Relaxed structures: La6MoO12

In La6MoO12, every O atom was replaced by S or Se. Each began in the structure of La6MoO12, and the atoms and the lattice relaxed within its symmetry.

La6MoO12 (R-3), relaxed in MS-B86bl (VASP):
{"group": "R-3", "cell": {"a": 10.315, "c": 9.983}, "sites": [["La", "18f", 0.0474, 0.2564, 0.6475], ["Mo", "3a", 0, 0, 0], ["O", "18f", 0.0369, 0.2276, 0.4045], ["O", "18f", 0.0384, 0.1752, 0.8936]]}

La6MoS12 (R-3), unstable to distortion according to a learned potential, relaxed in PBEsol (our DFT code):
{"group": "R-3", "cell": {"a": 12.017, "c": 11.577}, "sites": [["La", "18f", 0.0517, 0.2728, 0.6401], ["Mo", "3a", 0, 0, 0], ["S", "18f", 0.0369, 0.2204, 0.3988], ["S", "18f", 0.0545, 0.1866, 0.8845]]}

La6MoS12 (R-3), unstable to distortion according to a learned potential, relaxed in r2SCAN (our DFT code):
{"group": "R-3", "cell": {"a": 12.185, "c": 11.788}, "sites": [["La", "18f", 0.0507, 0.2708, 0.6402], ["Mo", "3a", 0, 0, 0], ["S", "18f", 0.0357, 0.2215, 0.3993], ["S", "18f", 0.0527, 0.1849, 0.8858]]}

La6MoSe12 (R-3), unstable to distortion according to a learned potential, relaxed in PBEsol (our DFT code):
{"group": "R-3", "cell": {"a": 12.534, "c": 11.929}, "sites": [["La", "18f", 0.0522, 0.2776, 0.6381], ["Mo", "3a", 0, 0, 0], ["Se", "18f", 0.0355, 0.215, 0.3942], ["Se", "18f", 0.0585, 0.1886, 0.8808]]}

La6MoSe12 (R-3), unstable to distortion according to a learned potential, relaxed in r2SCAN (our DFT code):
{"group": "R-3", "cell": {"a": 12.709, "c": 12.2}, "sites": [["La", "18f", 0.0511, 0.2744, 0.6387], ["Mo", "3a", 0, 0, 0], ["Se", "18f", 0.0346, 0.2178, 0.3962], ["Se", "18f", 0.0557, 0.1872, 0.883]]}
